Relaxed structures: Na2LiN9

In Na2LiN9, every N atom was replaced by P or As. Each began in the structure of Na2LiN9, and the atoms and the lattice relaxed within its symmetry.

Na2LiN9 (C2/m), relaxed in PBEsol (VASP):
{"group": "C2/m", "cell": {"a": 5.992, "b": 10.635, "c": 5.133, "beta": 106.92}, "sites": [["Li", "2a", 0, 0, 0], ["N", "2d", 0, 0.5, 0.5], ["N", "4h", 0, 0.1528, 0.5], ["N", "4i", 0.122, 0.5, 0.7275], ["N", "8j", 0.0916, 0.1527, 0.7373], ["Na", "4g", 0, 0.3327, 0]]}

Na2LiN9 (C2/m), relaxed in PBEsol+D3(BJ)-ATM (our DFT code):
{"group": "C2/m", "cell": {"a": 5.879, "b": 10.515, "c": 5.053, "beta": 105.24}, "sites": [["Li", "2a", 0, 0, 0], ["N", "2d", 0, 0.5, 0.5], ["N", "4h", 0, 0.1529, 0.5], ["N", "4i", 0.1263, 0.5, 0.7239], ["N", "8j", 0.0971, 0.1529, 0.7354], ["Na", "4g", 0, 0.3331, 0]]}
